Relaxed structures: NiCu

Shear strain was applied to NiCu between [001] and [010]. The strain is the decrease of the right angle between them, in hundredths of a radian. Indices refer to the conventional cell of the ordered crystal (C2/m). On the cubic axes of the simpler crystal in which Ni and Cu aren't told apart, [001] is of the type <211> and [010] is of the type <110>. Only the atoms relaxed in the strained cells.

NiCu (C2/m), +1.2% shear strain between [001] and [010], spin-polarized, relaxed in PBE (VASP):
{"group": "P-1", "cell": {"a": 2.52, "b": 4.356, "c": 4.388, "alpha": 99.34, "beta": 90.69, "gamma": 106.7}, "sites": [["Cu", "2i", 0.376, 0.7529, 0.1235], ["Ni", "2i", 0.1268, 0.2547, 0.3833]]}

NiCu (C2/m), +2.4% shear strain between [001] and [010], spin-polarized, relaxed in PBE (VASP):
{"group": "P-1", "cell": {"a": 2.521, "b": 4.354, "c": 4.388, "alpha": 99.14, "beta": 91.38, "gamma": 106.59}, "sites": [["Cu", "2i", 0.3755, 0.753, 0.1235], ["Ni", "2i", 0.1263, 0.2547, 0.3833]]}

NiCu (C2/m), +3.6% shear strain between [001] and [010], spin-polarized, relaxed in PBE (VASP):
{"group": "P-1", "cell": {"a": 2.521, "b": 4.351, "c": 4.389, "alpha": 98.95, "beta": 92.06, "gamma": 106.48}, "sites": [["Cu", "2i", 0.3751, 0.753, 0.1235], ["Ni", "2i", 0.1258, 0.2547, 0.3833]]}
